Relaxed structures: V2GaC

A uniaxial stress strained V2GaC along [11-20]. Positive strain is tensile. The atoms and the rest of the lattice relaxed, so that the only stress is the imposed one.

V2GaC (P63/mmc), relaxed in MS-PBEl (VASP):
{"group": "P6_3/mmc", "cell": {"a": 2.917, "c": 12.835}, "sites": [["C", "2a", 0, 0, 0], ["Ga", "2c", "1/3", "2/3", 0.25], ["V", "4f", "1/3", "2/3", 0.5864]]}

V2GaC (P63/mmc), +1.2% uniaxial strain along [11-20], relaxed in r2SCAN (our DFT code):
{"group": "Cmcm", "cell": {"a": 2.952, "b": 5.048, "c": 12.732}, "sites": [["C", "4a", 0, 0, 0], ["Ga", "4c", 0, 0.3314, 0.75], ["V", "8f", 0, 0.3338, 0.0856]]}

V2GaC (P63/mmc), +1.2% uniaxial strain along [11-20], relaxed in PBEsol (our DFT code):
{"group": "Cmcm", "cell": {"a": 2.936, "b": 5.018, "c": 12.671}, "sites": [["C", "4a", 0, 0, 0], ["Ga", "4c", 0, 0.3312, 0.75], ["V", "8f", 0, 0.3339, 0.0855]]}

V2GaC (P63/mmc), +1.2% uniaxial strain along [11-20], relaxed in r2SCAN+SOC (our DFT code):
{"group": "Cmcm", "cell": {"a": 2.952, "b": 5.047, "c": 12.732}, "sites": [["C", "4a", 0, 0, 0], ["Ga", "4c", 0, 0.3314, 0.75], ["V", "8f", 0, 0.3338, 0.0856]]}

V2GaC (P63/mmc), +1.2% uniaxial strain along [11-20], relaxed in HSE06 (our DFT code):
{"group": "Cmcm", "cell": {"a": 2.936, "b": 5.016, "c": 12.677}, "sites": [["C", "4a", 0, 0, 0], ["Ga", "4c", 0, 0.3312, 0.75], ["V", "8f", 0, 0.3339, 0.0848]]}

V2GaC (P63/mmc), +1.2% uniaxial strain along [11-20], relaxed in LDA (CP2K):
{"group": "Cmcm", "cell": {"a": 2.918, "b": 4.989, "c": 12.534}, "sites": [["C", "4a", 0, 0, 0], ["Ga", "4c", 0, 0.331, 0.75], ["V", "8f", 0, 0.3339, 0.086]]}

V2GaC (P63/mmc), +2.4% uniaxial strain along [11-20], relaxed in r2SCAN (our DFT code):
{"group": "Cmcm", "cell": {"a": 2.987, "b": 5.042, "c": 12.679}, "sites": [["C", "4a", 0, 0, 0], ["Ga", "4c", 0, 0.3294, 0.75], ["V", "8f", 0, 0.3343, 0.0854]]}

V2GaC (P63/mmc), +2.4% uniaxial strain along [11-20], relaxed in PBEsol (our DFT code):
{"group": "Cmcm", "cell": {"a": 2.97, "b": 5.011, "c": 12.62}, "sites": [["C", "4a", 0, 0, 0], ["Ga", "4c", 0, 0.3291, 0.75], ["V", "8f", 0, 0.3345, 0.0854]]}

V2GaC (P63/mmc), +2.4% uniaxial strain along [11-20], relaxed in r2SCAN+SOC (our DFT code):
{"group": "Cmcm", "cell": {"a": 2.987, "b": 5.041, "c": 12.679}, "sites": [["C", "4a", 0, 0, 0], ["Ga", "4c", 0, 0.3294, 0.75], ["V", "8f", 0, 0.3343, 0.0855]]}

V2GaC (P63/mmc), +2.4% uniaxial strain along [11-20], relaxed in HSE06 (our DFT code):
{"group": "Cmcm", "cell": {"a": 2.97, "b": 5.008, "c": 12.63}, "sites": [["C", "4a", 0, 0, 0], ["Ga", "4c", 0, 0.3291, 0.75], ["V", "8f", 0, 0.3343, 0.0847]]}

V2GaC (P63/mmc), +2.4% uniaxial strain along [11-20], relaxed in LDA (CP2K):
{"group": "Cmcm", "cell": {"a": 2.953, "b": 4.982, "c": 12.481}, "sites": [["C", "4a", 0, 0, 0], ["Ga", "4c", 0, 0.329, 0.75], ["V", "8f", 0, 0.3345, 0.0858]]}

V2GaC (P63/mmc), +3.6% uniaxial strain along [11-20], relaxed in r2SCAN (our DFT code):
{"group": "Cmcm", "cell": {"a": 3.022, "b": 5.035, "c": 12.628}, "sites": [["C", "4a", 0, 0, 0], ["Ga", "4c", 0, 0.3275, 0.75], ["V", "8f", 0, 0.3348, 0.0853]]}

V2GaC (P63/mmc), +3.6% uniaxial strain along [11-20], relaxed in PBEsol (our DFT code):
{"group": "Cmcm", "cell": {"a": 3.005, "b": 5.004, "c": 12.57}, "sites": [["C", "4a", 0, 0, 0], ["Ga", "4c", 0, 0.327, 0.75], ["V", "8f", 0, 0.3351, 0.0853]]}

V2GaC (P63/mmc), +3.6% uniaxial strain along [11-20], relaxed in LDA (VASP):
{"group": "Cmcm", "cell": {"a": 2.99, "b": 4.981, "c": 12.434}, "sites": [["C", "4a", 0, 0, 0], ["Ga", "4c", 0, 0.3269, 0.75], ["V", "8f", 0, 0.3351, 0.086]]}

V2GaC (P63/mmc), +3.6% uniaxial strain along [11-20], relaxed in r2SCAN+SOC (our DFT code):
{"group": "Cmcm", "cell": {"a": 3.022, "b": 5.035, "c": 12.628}, "sites": [["C", "4a", 0, 0, 0], ["Ga", "4c", 0, 0.3275, 0.75], ["V", "8f", 0, 0.3348, 0.0853]]}

V2GaC (P63/mmc), +3.6% uniaxial strain along [11-20], relaxed in MS-PBEl (VASP):
{"group": "Cmcm", "cell": {"a": 3.021, "b": 5.036, "c": 12.636}, "sites": [["C", "4a", 0, 0, 0], ["Ga", "4c", 0, 0.3197, 0.75], ["V", "8f", 0, 0.3368, 0.086]]}

V2GaC (P63/mmc), +3.6% uniaxial strain along [11-20], relaxed in HSE06 (our DFT code):
{"group": "Cmcm", "cell": {"a": 3.005, "b": 5.003, "c": 12.575}, "sites": [["C", "4a", 0, 0, 0], ["Ga", "4c", 0, 0.327, 0.75], ["V", "8f", 0, 0.3348, 0.0845]]}

V2GaC (P63/mmc), +3.6% uniaxial strain along [11-20], relaxed in HISS (our DFT code):
{"group": "Cmcm", "cell": {"a": 2.989, "b": 4.984, "c": 12.455}, "sites": [["C", "4a", 0, 0, 0], ["Ga", "4c", 0, 0.327, 0.75], ["V", "8f", 0, 0.335, 0.0846]]}

V2GaC (P63/mmc), +3.6% uniaxial strain along [11-20], other dimensions held, relaxed in r2SCAN (our DFT code):
{"group": "Cmcm", "cell": {"a": 3.022, "b": 5.053, "c": 12.786}, "sites": [["C", "4a", 0, 0, 0], ["Ga", "4c", 0, 0.3286, 0.75], ["V", "8f", 0, 0.3346, 0.0847]]}

V2GaC (P63/mmc), +3.6% uniaxial strain along [11-20], other dimensions held, relaxed in PBEsol (our DFT code):
{"group": "Cmcm", "cell": {"a": 3.005, "b": 5.024, "c": 12.723}, "sites": [["C", "4a", 0, 0, 0], ["Ga", "4c", 0, 0.3282, 0.75], ["V", "8f", 0, 0.3349, 0.0847]]}

V2GaC (P63/mmc), +3.6% uniaxial strain along [11-20], other dimensions held, relaxed in r2SCAN+SOC (our DFT code):
{"group": "Cmcm", "cell": {"a": 3.022, "b": 5.053, "c": 12.785}, "sites": [["C", "4a", 0, 0, 0], ["Ga", "4c", 0, 0.3286, 0.75], ["V", "8f", 0, 0.3346, 0.0847]]}

V2GaC (P63/mmc), +3.6% uniaxial strain along [11-20], other dimensions held, relaxed in HSE06 (our DFT code):
{"group": "Cmcm", "cell": {"a": 3.005, "b": 5.024, "c": 12.72}, "sites": [["C", "4a", 0, 0, 0], ["Ga", "4c", 0, 0.3283, 0.75], ["V", "8f", 0, 0.3345, 0.0839]]}

V2GaC (P63/mmc), +3.6% uniaxial strain along [11-20], other dimensions held, relaxed in LDA (CP2K):
{"group": "Cmcm", "cell": {"a": 2.988, "b": 4.995, "c": 12.587}, "sites": [["C", "4a", 0, 0, 0], ["Ga", "4c", 0, 0.3282, 0.75], ["V", "8f", 0, 0.3349, 0.0851]]}
